Orthorhombic La2Cu3Ge from first principles

La2Cu3Ge was derived from La2Zn3Ge (Pmm2) by replacing Zn by Cu.

Method
r2SCAN: meta-GGA DFT (our DFT code), gave the structure
HSE06: hybrid DFT (our DFT code), relaxed for itself

Computing times, on virtual CPUs of a shared AMD EPYC server
Method | k-points | One run
r2SCAN (our DFT code) | 9×9×5 | 93 s on 1 CPU
r2SCAN+SOC (our DFT code) | 9×9×5 | 1.8 min on 2 CPUs
OFR2 (VASP) | 9×9×5 | not given
HSE06 (our DFT code) | 7×7×4 | 1.7 min on 4 CPUs
One run is the wall time to compute the 6-atom cell from scratch, at fixed geometry with those k-points, plus any analysis of its bands, orbitals and charges, which differs between methods.

The plasma energy is the unscreened one, from the bands' slopes on the Fermi surface, which was sampled on a fine grid of its own, and not on the k-mesh. It is not the plasmon's energy, which is shifted by transitions between bands. Among metals that have been measured, Drude fits to optical data mostly come within 10% of such values for simple and noble metals. They are up to about 40% lower for transition metals and their compounds, and lower still for strongly correlated ones. The mean over directions is a root mean square. The resistivity is only the part that phonons cause in a perfect, ordered crystal, by the Boltzmann equation with harmonic phonons and no thermal expansion. In tests, half of 74 compounds measured 1.1 to 2 times r2SCAN's value, or 1.2 to 2.1 times PBEsol's, in part from their defects. A quarter measured more, carbides often several times as much, and a few about a third less than was computed. The mean over directions is the inverse of the mean conductivity, and is near a polycrystal's value. HSE06 tends to make a metal's bands too wide and its moments too large, so a GGA is often nearer to measurement.

Structure
The crystal is orthorhombic (Pmm2). Its primitive cell in extended XYZ format, in Å:
6
Lattice="4.1122 0 0 0 4.2049 0 0 0 7.4834" pbc="T T T"
Cu 2.056 0 2.372
Cu 2.056 0 4.843
Cu 2.056 2.102 6.143
Ge 2.056 2.102 1.153
La 0 0 7.412
La 0 2.102 3.611

Properties
Formation energy (eV/atom): r2SCAN gives −0.421, HSE06 gives −0.429
Volume per atom (Å³): r2SCAN gives 21.57, HSE06 gives 22.03
Resistivity from phonons at 300 K (mean over directions), in μΩ cm: r2SCAN gives 53.2
Drude plasma energy (mean over directions), in eV: r2SCAN gives 3.13

It has no band gap in r2SCAN. It has none in HSE06 either.

Stability
At 0 K, r2SCAN finds no imaginary vibration in a supercell of 108 atoms.